Crystal record: PbHgAsBr (R3m)

PbHgAsBr was modelled from CdHgAsBr (R3m; itself made from CdTe by substitution) by replacing Cd by Pb.

We optimised the atoms and lattice with plane-wave PBEsol in Quantum ESPRESSO, keeping the symmetry. We then ran the hybrid HSE06 (our DFT code) on the result. For comparison we relaxed it with the machine-learned potential PET-OMAD-S and r2SCAN (our DFT code).

Computing times, on virtual CPUs of a shared Intel Xeon (Granite Rapids) server
Method | k-points | One run
PBEsol (Quantum ESPRESSO) | 9×9×9 | not given
r2SCAN (our DFT code) | 9×9×9 | 1.9 min on 1 CPU
HSE06 (our DFT code) | 5×5×5 | 2.6 min on 2 CPUs
PET-OMAD-S | n/a | under 1 s on 1 CPU
One run is the wall time to compute the 4-atom cell from scratch, at fixed geometry with those k-points, plus any analysis of its bands, orbitals and charges, which differs between methods.

The cell's proportions changed by 34% as it relaxed. A machine-learned potential finds that this structure, once disturbed, distorts and gains at least 26 meV per atom. The HSE06 k-mesh misses a band edge, which was reached by a step of 0.18 eV along the PBEsol bands. Spin-orbit coupling is left out of the properties listed below, though the crystal holds Hg and Pb. The formation energy's elemental references include the Br2 molecule.

Trigonal, R3m (No. 160, hexagonal axes), with a = 4.230 Å, c = 27.331 Å
As 3a (0, 0, 0.6099)
Br 3a (0, 0, 0.1308)
Pb 3a (0, 0, 0.9911)
Hg 3a (0, 0, 0.5182)

Hg has 1 As at 2.51 and 3 Br at 2.86 Å.

Band gap (eV): PBEsol gives 0.94, HSE06 gives 1.57, r2SCAN gives 1.25
Formation energy (eV/atom): PBEsol gives −0.154, PET-OMAD-S gives −0.148, r2SCAN gives −0.268
Volume per atom (Å³): PBEsol gives 35.30, PET-OMAD-S gives 35.14, r2SCAN gives 36.67

In PBEsol the gap is indirect; the valence edge is mainly As p.

At 0 K, PET-OMAD-S finds almost no stiffness against one strain.